Crystal record: SrMg2Co9 (P63/mmc)

The starting structure is that of Mg2EuCu9 (P63/mmc), with Cu replaced by Co, and Eu replaced by Sr.

VASP relaxed the atoms and the lattice in PBE, with PBE PAW potentials (Mg, Co, Sr_sv), a 520 eV cutoff, Gaussian smearing of 0.1 eV and 6×6×2 k-points along the computed cell's own vectors. The spins are collinear and spin–orbit coupling is left out, so no moment has an orbital part. An atom's moment is the part within a sphere round it, so the atoms' moments needn't add up to the cell's. In a test, such moments on V to Ni lay typically 0.2 to 0.4 μB from measured ordered moments.

Computing times, on virtual CPUs of a shared Intel Xeon server
Method | k-points | Work | Runs | Total CPU time
PBE (VASP) | 6×6×2 | 1 cell of 24 atoms, relaxed | 2 | 99 min
A total includes any relaxation, mostly from another method's geometry, and further runs for band edges, spin states, other properties or references, whose cells and meshes can differ.

The PBE formation energy is against the pure elements, each relaxed by the same method, and has no fitted corrections. In a test on known compounds, such values lay typically 0.05 eV per atom from measured enthalpies, and over 0.18 in one case of ten.

The crystal is hexagonal (P63/mmc). Its 24-atom cell in JSON:
{"lattice_angstrom": [[4.9764, 0.0, 0.0], [-2.4882, 4.3097, 0.0], [0.0, 0.0, 15.6505]], "species": ["Mg", "Mg", "Mg", "Mg", "Co", "Co", "Co", "Co", "Co", "Co", "Co", "Co", "Co", "Co", "Co", "Co", "Co", "Co", "Co", "Co", "Co", "Co", "Sr", "Sr"], "fractional": [[0.3333, 0.6667, 0.9664], [0.6667, 0.3333, 0.4664], [0.3333, 0.6667, 0.5336], [0.6667, 0.3333, 0.0336], [0.6667, 0.3333, 0.75], [0.3333, 0.6667, 0.25], [0.8308, 0.6616, 0.8783], [0.3384, 0.1692, 0.8783], [0.0, 0.0, 0.25], [0.0, 0.0, 0.75], [0.0, 0.0, 0.5], [0.0, 0.0, 0.0], [0.3384, 0.1692, 0.6217], [0.1692, 0.3384, 0.1217], [0.1692, 0.8308, 0.1217], [0.8308, 0.1692, 0.6217], [0.8308, 0.6616, 0.6217], [0.6616, 0.8308, 0.3783], [0.1692, 0.3384, 0.3783], [0.6616, 0.8308, 0.1217], [0.1692, 0.8308, 0.3783], [0.8308, 0.1692, 0.8783], [0.3333, 0.6667, 0.75], [0.6667, 0.3333, 0.25]]}

Spin moments in μB, in the same order of atoms:
PBE: −0.03 −0.03 −0.03 −0.03 1.67 1.67 1.57 1.57 1.71 1.71 1.60 1.60 1.57 1.57 1.57 1.57 1.57 1.57 1.57 1.57 1.57 1.57 −0.08 −0.08

Net spin moment of the 24-atom cell: PBE gives 27.26 μB
Formation energy: PBE gives 0.102 eV/atom
Volume: PBE gives 13.99 Å³ per atom

In PBE the state given has parallel spins, and no gap or one of under 0.1 eV. Its spins started with sizes of 2.5 μB on Co. The crystal was relaxed from a start with parallel spins. No other order was tried, so the true one is left open. The relaxation kept the symmetry of the atoms and their starting spins. Any distortions of under 0.02 Å were then averaged out.

As the formation energy is positive, the crystal is unstable against its elements in this method.